Relaxed structures: Ga6PAs2Sb3

In Ga6PAs2Sb3, a fraction x of the Ga atoms was replaced by Al. Every composition used one cell of 12 atoms with 6 of these sites, and the atoms and the lattice relaxed.

Ga6PAs2Sb3 (Pm), relaxed in LDA (CP2K):
{"group": "Pm", "cell": {"a": 5.779, "b": 4.109, "c": 12.348, "beta": 90.03}, "sites": [["As", "1a", 0.7482, 0, 0.1749], ["As", "1b", 0.2513, 0.5, 0.6562], ["Ga", "1a", 0.0123, 0, 0.6507], ["Ga", "1a", 0.9793, 0, 0.3424], ["Ga", "1a", 0.9812, 0, 0.0099], ["Ga", "1b", 0.4808, 0.5, 0.8204], ["Ga", "1b", 0.5138, 0.5, 0.1696], ["Ga", "1b", 0.529, 0.5, 0.5071], ["P", "1a", 0.7524, 0, 0.5022], ["Sb", "1a", 0.7514, 0, 0.826], ["Sb", "1b", 0.2489, 0.5, 0.0004], ["Sb", "1b", 0.2513, 0.5, 0.3403]]}

AlGa5PAs2Sb3 (Pm), relaxed in LDA (CP2K):
{"group": "Pm", "cell": {"a": 5.778, "b": 4.114, "c": 12.362, "beta": 90.0}, "sites": [["Al", "1a", 0.9805, 0, 0.0104], ["As", "1a", 0.7485, 0, 0.1759], ["As", "1b", 0.2506, 0.5, 0.656], ["Ga", "1a", 0.0121, 0, 0.6502], ["Ga", "1a", 0.9796, 0, 0.343], ["Ga", "1b", 0.4815, 0.5, 0.8196], ["Ga", "1b", 0.5138, 0.5, 0.17], ["Ga", "1b", 0.5286, 0.5, 0.5071], ["P", "1a", 0.7521, 0, 0.5021], ["Sb", "1a", 0.7513, 0, 0.825], ["Sb", "1b", 0.2503, 0.5, 0.0002], ["Sb", "1b", 0.2511, 0.5, 0.3404]]}

Al4Ga2PAs2Sb3 (Pm), relaxed in PBE (VASP):
{"group": "Pm", "cell": {"a": 5.919, "b": 4.207, "c": 12.638, "beta": 90.03}, "sites": [["Al", "1a", 0.9765, 0, 0.6573], ["Al", "1a", 0.9804, 0, 0.9889], ["Al", "1b", 0.4802, 0.5, 0.1812], ["Al", "1b", 0.5312, 0.5, 0.4925], ["As", "1a", 0.7488, 0, 0.8245], ["As", "1b", 0.2525, 0.5, 0.3449], ["Ga", "1a", 0.0127, 0, 0.3498], ["Ga", "1b", 0.5134, 0.5, 0.8299], ["P", "1a", 0.7511, 0, 0.4979], ["Sb", "1a", 0.7524, 0, 0.1745], ["Sb", "1b", 0.2494, 0.5, 0.9995], ["Sb", "1b", 0.2513, 0.5, 0.659]]}

Al4Ga2PAs2Sb3 (Pm), relaxed in LDA (CP2K):
{"group": "Pm", "cell": {"a": 5.798, "b": 4.123, "c": 12.387, "beta": 90.02}, "sites": [["Al", "1a", 0.978, 0, 0.658], ["Al", "1a", 0.9806, 0, 0.9894], ["Al", "1b", 0.4805, 0.5, 0.1807], ["Al", "1b", 0.53, 0.5, 0.4922], ["As", "1a", 0.7479, 0, 0.8249], ["As", "1b", 0.2508, 0.5, 0.3444], ["Ga", "1a", 0.0126, 0, 0.3493], ["Ga", "1b", 0.5132, 0.5, 0.8301], ["P", "1a", 0.7517, 0, 0.4976], ["Sb", "1a", 0.7527, 0, 0.1749], ["Sb", "1b", 0.2496, 0.5, 0.9991], ["Sb", "1b", 0.2523, 0.5, 0.6594]]}

Al5GaPAs2Sb3 (Pm), relaxed in PBE (VASP):
{"group": "Pm", "cell": {"a": 5.919, "b": 4.207, "c": 12.64, "beta": 90.07}, "sites": [["Al", "1a", 0.0129, 0, 0.6495], ["Al", "1a", 0.9767, 0, 0.3434], ["Al", "1a", 0.9805, 0, 0.0107], ["Al", "1b", 0.48, 0.5, 0.8192], ["Al", "1b", 0.5175, 0.5, 0.17], ["As", "1a", 0.7488, 0, 0.1756], ["As", "1b", 0.2489, 0.5, 0.6559], ["Ga", "1b", 0.5275, 0.5, 0.5072], ["P", "1a", 0.7533, 0, 0.5025], ["Sb", "1a", 0.7526, 0, 0.8253], ["Sb", "1b", 0.2499, 0.5, 0.0008], ["Sb", "1b", 0.2514, 0.5, 0.34]]}

Al5GaPAs2Sb3 (Pm), relaxed in LDA (CP2K):
{"group": "Pm", "cell": {"a": 5.801, "b": 4.124, "c": 12.397, "beta": 90.05}, "sites": [["Al", "1a", 0.013, 0, 0.6498], ["Al", "1a", 0.9777, 0, 0.3431], ["Al", "1a", 0.9809, 0, 0.0103], ["Al", "1b", 0.4806, 0.5, 0.8194], ["Al", "1b", 0.5165, 0.5, 0.1701], ["As", "1a", 0.7489, 0, 0.1754], ["As", "1b", 0.2492, 0.5, 0.6558], ["Ga", "1b", 0.5272, 0.5, 0.5072], ["P", "1a", 0.7514, 0, 0.5025], ["Sb", "1a", 0.7528, 0, 0.8252], ["Sb", "1b", 0.25, 0.5, 0.0007], ["Sb", "1b", 0.2518, 0.5, 0.3405]]}

Al6PAs2Sb3 (Pm), relaxed in PBE (VASP):
{"group": "Pm", "cell": {"a": 5.919, "b": 4.202, "c": 12.636, "beta": 90.02}, "sites": [["Al", "1a", 0.0133, 0, 0.6495], ["Al", "1a", 0.9767, 0, 0.343], ["Al", "1a", 0.98, 0, 0.0108], ["Al", "1b", 0.4796, 0.5, 0.8189], ["Al", "1b", 0.5163, 0.5, 0.1701], ["Al", "1b", 0.5302, 0.5, 0.5079], ["As", "1a", 0.748, 0, 0.1756], ["As", "1b", 0.2502, 0.5, 0.6551], ["P", "1a", 0.7516, 0, 0.5027], ["Sb", "1a", 0.7526, 0, 0.8251], ["Sb", "1b", 0.2497, 0.5, 0.0006], ["Sb", "1b", 0.2519, 0.5, 0.3408]]}

Al6PAs2Sb3 (Pm), relaxed in LDA (CP2K):
{"group": "Pm", "cell": {"a": 5.806, "b": 4.125, "c": 12.4, "beta": 90.02}, "sites": [["Al", "1a", 0.0134, 0, 0.6503], ["Al", "1a", 0.9781, 0, 0.3424], ["Al", "1a", 0.9805, 0, 0.0103], ["Al", "1b", 0.4802, 0.5, 0.8195], ["Al", "1b", 0.5156, 0.5, 0.1698], ["Al", "1b", 0.5289, 0.5, 0.5078], ["As", "1a", 0.7479, 0, 0.1753], ["As", "1b", 0.25, 0.5, 0.6555], ["P", "1a", 0.7515, 0, 0.5025], ["Sb", "1a", 0.7524, 0, 0.8254], ["Sb", "1b", 0.2494, 0.5, 0.0006], ["Sb", "1b", 0.252, 0.5, 0.3406]]}
